Computed properties of Sc2Pt4AlSi (Amm2)

The starting structure is a calculated one from the Open Quantum Materials Database.

Our DFT code relaxed the cell in r2SCAN, with our DFT code's soft PAW datasets, plane waves to 500 eV, Gaussian smearing of 0.1 eV. That geometry also served for the hybrid HSE06 (our DFT code). A copy was also relaxed with PBEsol (our DFT code) and the machine-learned potential PET-OMat-S.

Computing times, on virtual CPUs of a shared AMD EPYC server
Method | k-points | One run
r2SCAN (our DFT code) | 5×11×11 | 2.2 min on 1 CPU
r2SCAN (VASP) | 5×11×11 | not given
PBEsol (our DFT code) | 5×11×11 | 98 s on 1 CPU
mBEEF (VASP) | 5×11×11 | not given
r2SCAN+SOC (our DFT code) | 5×11×11 | 2.7 min on 2 CPUs
HSE06 (our DFT code) | 5×10×10 | 98 s on 8 CPUs
PET-OMat-S | n/a | under 1 s on 1 CPU
One run is the wall time to compute the 8-atom cell from scratch, at fixed geometry with those k-points, plus any analysis of its bands, orbitals and charges, which differs between methods.

HSE06 tends to make a metal's bands too wide and its moments too large, so a GGA is often nearer to measurement. The density of states is a broadened average over interpolated bands, and can be 20% or more from the value at the Fermi level itself.

Property | r2SCAN | HSE06 | PBEsol | PET-OMat-S
Formation energy (eV/atom) | −1.226 | n/a | −1.161 | −1.136
Volume per atom (Å³) | 16.11 | n/a | 15.86 | 16.43
Bulk modulus (GPa) | n/a | n/a | 179 | 158
Density of states at E_F (states/eV per atom) | 0.30 | 0.22 | 0.31 | n/a
Shear modulus (GPa) | n/a | n/a | 69 | 66
Debye temperature from elasticity (K) | n/a | n/a | 318 | 311
Highest phonon at Γ (cm⁻¹) | n/a | n/a | 397 | 376

It has no band gap in r2SCAN. It has none in HSE06 either.

At 0 K, PBEsol finds no imaginary vibration at the zone centre.

The crystal is orthorhombic (Amm2). Its primitive cell in POSCAR format:
Sc2Pt4AlSi
1.0
7.1117 0 0
0 1.7785 5.096
0 -1.7785 5.096
Al Si Sc Pt
1 1 2 4
Direct
0 0.2813 0.2813
0.5 0.8107 0.8107
0 0.0038 0.0038
0.5 0.0895 0.0895
0.2062 0.6806 0.6806
0.7938 0.6806 0.6806
0.3017 0.411 0.411
0.6983 0.411 0.411